GePb5 (P3m1)

GePb5 was derived from GeSi5 (P3m1; itself made from Si by substitution) by replacing Si by Pb.

PBEsol: plane-wave DFT (GPAW), gave the structure
PET-OMat-S: machine-learned potential, relaxed for itself

Computing times, on virtual CPUs of a shared server
Method | k-points | One run
PBEsol (GPAW) | 9×9×3 | 3.4 min on 2 CPUs
SCAN (VASP) | 9×9×3 | not given
PET-OMat-S | n/a | under 1 s on 1 CPU
One run is the wall time to compute the 6-atom cell from scratch, at fixed geometry with those k-points, plus any analysis of its bands, orbitals and charges, which differs between methods.

A machine-learned potential finds that this structure, once disturbed, distorts and gains at least 217 meV per atom. The density of states is a broadened average over interpolated bands, and can be 20% or more from the value at the Fermi level itself.

The crystal is trigonal (P3m1). Its primitive cell in JSON:
{"lattice_angstrom": [[4.7246, 0.0, 0.0], [-2.3623, 4.0916, 0.0], [0.0, 0.0, 11.6616]], "species": ["Pb", "Pb", "Pb", "Pb", "Pb", "Ge"], "fractional": [[0.0, 0.0, 0.7487], [0.3333, 0.6667, 0.8437], [0.6667, 0.3333, 0.398], [0.0, 0.0, 0.4949], [0.3333, 0.6667, 0.1008], [0.6667, 0.3333, 0.164]]}

Property | Method and value
Formation energy (eV/atom) | PBEsol gives 0.302, PET-OMat-S gives 0.296
Volume per atom (Å³) | PBEsol gives 37.57, PET-OMat-S gives 39.99
Density of states at E_F (states/eV per atom) | PBEsol gives 0.27

It has no band gap in PBEsol, and the states at the Fermi level are mainly Pb p.

At 0 K, PET-OMat-S finds a vibration that is very soft or unstable. In PBEsol it is unstable against its elements.